Relaxed structures: Mg2LaTaO6

Hydrostatic pressure was applied to Mg2LaTaO6. The atoms and the lattice relaxed at each pressure.

Mg2LaTaO6 (R-3), relaxed in r2SCAN (VASP):
{"group": "R-3", "cell": {"a": 5.572, "c": 14.325}, "sites": [["La", "3a", 0, 0, 0], ["Mg", "6c", 0, 0, 0.2969], ["O", "18f", 0.0268, 0.296, 0.4142], ["Ta", "3b", 0, 0, 0.5]]}

Mg2LaTaO6 (R-3), relaxed in rMS-RPBEl (VASP):
{"group": "R-3", "cell": {"a": 5.621, "c": 14.417}, "sites": [["La", "3a", 0, 0, 0], ["Mg", "6c", 0, 0, 0.2968], ["O", "18f", 0.023, 0.2938, 0.4145], ["Ta", "3b", 0, 0, 0.5]]}

Mg2LaTaO6 (R-3), at 2.5 GPa, relaxed in r2SCAN (VASP):
{"group": "R-3", "cell": {"a": 5.546, "c": 14.248}, "sites": [["La", "3a", 0, 0, 0], ["Mg", "6c", 0, 0, 0.2969], ["O", "18f", 0.0274, 0.7303, 0.4142], ["Ta", "3b", 0, 0, 0.5]]}

Mg2LaTaO6 (R-3), at 2.5 GPa, relaxed in PBEsol (VASP):
{"group": "R-3", "cell": {"a": 5.54, "c": 14.195}, "sites": [["La", "3a", 0, 0, 0], ["Mg", "6c", 0, 0, 0.2967], ["O", "18f", 0.0242, 0.296, 0.4141], ["Ta", "3b", 0, 0, 0.5]]}

Mg2LaTaO6 (R-3), at 5 GPa, relaxed in r2SCAN (VASP):
{"group": "R-3", "cell": {"a": 5.521, "c": 14.174}, "sites": [["La", "3a", 0, 0, 0], ["Mg", "6c", 0, 0, 0.297], ["O", "18f", 0.0279, 0.7299, 0.4143], ["Ta", "3b", 0, 0, 0.5]]}

Mg2LaTaO6 (R-3), at 5 GPa, relaxed in PBEsol (VASP):
{"group": "R-3", "cell": {"a": 5.515, "c": 14.118}, "sites": [["La", "3a", 0, 0, 0], ["Mg", "6c", 0, 0, 0.2966], ["O", "18f", 0.0248, 0.7277, 0.4141], ["Ta", "3b", 0, 0, 0.5]]}

Mg2LaTaO6 (R-3), at 7.5 GPa, relaxed in r2SCAN (VASP):
{"group": "R-3", "cell": {"a": 5.498, "c": 14.103}, "sites": [["La", "3a", 0, 0, 0], ["Mg", "6c", 0, 0, 0.2971], ["O", "18f", 0.0284, 0.299, 0.4143], ["Ta", "3b", 0, 0, 0.5]]}

Mg2LaTaO6 (R-3), at 7.5 GPa, relaxed in PBEsol (VASP):
{"group": "R-3", "cell": {"a": 5.492, "c": 14.045}, "sites": [["La", "3a", 0, 0, 0], ["Mg", "6c", 0, 0, 0.2967], ["O", "18f", 0.0253, 0.7272, 0.4142], ["Ta", "3b", 0, 0, 0.5]]}

Mg2LaTaO6 (R-3), at 10 GPa, relaxed in r2SCAN (VASP):
{"group": "R-3", "cell": {"a": 5.477, "c": 14.037}, "sites": [["La", "3a", 0, 0, 0], ["Mg", "6c", 0, 0, 0.2972], ["O", "18f", 0.0289, 0.7289, 0.4143], ["Ta", "3b", 0, 0, 0.5]]}

Mg2LaTaO6 (R-3), at 10 GPa, relaxed in PBEsol (VASP):
{"group": "R-3", "cell": {"a": 5.47, "c": 13.975}, "sites": [["La", "3a", 0, 0, 0], ["Mg", "6c", 0, 0, 0.2967], ["O", "18f", 0.0258, 0.7268, 0.4142], ["Ta", "3b", 0, 0, 0.5]]}

Mg2LaTaO6 (R-3), at 10 GPa, relaxed in rMS-RPBEl (VASP):
{"group": "R-3", "cell": {"a": 5.516, "c": 14.103}, "sites": [["La", "3a", 0, 0, 0], ["Mg", "6c", 0, 0, 0.2967], ["O", "18f", 0.0253, 0.7271, 0.4146], ["Ta", "3b", 0, 0, 0.5]]}
